Tetragonal NbMo3 from first principles

The starting structure is that of Mo (Im-3m), with 1/4 of the Mo replaced by Nb in one ordered arrangement.

The geometry is from PBEsol (VASP, 450 eV cutoff) under symmetry constraints. Values from the machine-learned potential SevenNet-0 follow a separate relaxation.

Computing times, on virtual CPUs of a shared server
Method | k-points | One run
PBEsol (VASP) | 9×9×12 | not given
r2SCAN (Quantum ESPRESSO) | 9×9×12 | 8.5 min on 2 CPUs
SevenNet-0 | n/a | under 1 s on 1 CPU
One run is the wall time to compute the 4-atom cell from scratch, at fixed geometry with those k-points, plus any analysis of its bands, orbitals and charges, which differs between methods.

The density of states is a broadened average over interpolated bands, and can be 20% or more from the value at the Fermi level itself. The Fermi velocity is from interpolated bands, which at times puts it 10 to 20% too low.

Property | PBEsol | SevenNet-0
Formation energy (eV/atom) | −0.088 | −0.136
Volume per atom (Å³) | 15.80 | 16.44
Bulk modulus (GPa) | n/a | 239
Density of states at E_F (states/eV per atom) | 0.49 | n/a
Mean Fermi velocity (10⁵ m/s) | 7.3 | n/a

It has no band gap in PBEsol, and the states at the Fermi level are mainly Mo d.

At 0 K, SevenNet-0 finds it unstable, with imaginary vibration in a supercell of 64 atoms (down to 39i cm⁻¹).

The crystal is tetragonal (P4/mmm). Its primitive cell in POSCAR format:
NbMo3
1.0
4.4703 0 0
0 4.4703 0
0 0 3.1626
Nb Mo
1 3
Direct
0 0 0.5
0 0.5 0
0.5 0.5 0.5
0.5 0 0